NaLi2Ac3Sb3H3 (R3)

This crystal was modelled from LiAcSbH (P3m1) by replacing 33.3% of the Li by Na in an ordered pattern.

Method
Our DFT code relaxed the cell in PBEsol, with our DFT code's soft PAW datasets, plane waves to 590 eV, Gaussian smearing of 0.02 eV. That geometry also served for the hybrid HSE06 (our DFT code). A copy was also relaxed with the machine-learned potential MACE-MPA-0 and r2SCAN (our DFT code).

Computing times, on virtual CPUs of a shared AMD EPYC server
Method | k-points | One run
PBEsol (our DFT code) | 5×5×5 | 1.9 min on 1 CPU
r2SCAN (our DFT code) | 5×5×5 | 69 s on 1 CPU
HSE06 (our DFT code) | 3×3×3 | 88 s on 2 CPUs
M05 (VASP) | 3×3×3 | not given
MACE-MPA-0 | n/a | under 1 s on 1 CPU
One run is the wall time to compute the 12-atom cell from scratch, at fixed geometry with those k-points, plus any analysis of its bands, orbitals and charges, which differs between methods.

The relaxed crystal lies within 0.1 Å of the higher symmetry R32. In a test of crystals so near a higher symmetry, about one in twenty had stopped over 1 meV per atom short of its minimum. Spin-orbit coupling is left out of the properties listed below, though the crystal holds Ac and Sb.

Structure
The crystal is trigonal, R3 (No. 146, hexagonal axes), with a = 8.037 Å, c = 13.569 Å. Its sites are H 3a (0, 0, 0.1623), 3a (0, 0, 0.4872), 3a (0, 0, 0.8155); Na 3a (0, 0, 0.9889); Li 3a (0, 0, 0.3180), 3a (0, 0, 0.6628); Sb 9b (0.3203, 0.3336, 0.3221); Ac 9b (0.0040, 0.3369, 0.1557).

Properties
Band gap (eV): PBEsol gives 0.91, HSE06 gives 1.48, r2SCAN gives 1.49
Formation energy (eV/atom): PBEsol gives −0.846, MACE-MPA-0 gives −0.839, r2SCAN gives −0.988
Volume per atom (Å³): PBEsol gives 21.08, MACE-MPA-0 gives 21.75, r2SCAN gives 22.06
Mean static permittivity: r2SCAN gives 22.7
Bulk modulus (GPa): PBEsol gives 56, MACE-MPA-0 gives 63, r2SCAN gives 53
Harmonic-mean electron mass (m_e): PBEsol gives 0.283, r2SCAN gives 0.297
Harmonic-mean hole mass (m_e): PBEsol gives 0.86, r2SCAN gives 0.94
Mean electronic permittivity: r2SCAN gives 9.92
Shear modulus (GPa): PBEsol gives 40, MACE-MPA-0 gives 37, r2SCAN gives 36

In PBEsol the gap is direct in this ordered cell; the valence edge is mainly Sb p.

Stability
At 0 K, PBEsol finds no imaginary vibration at the zone centre.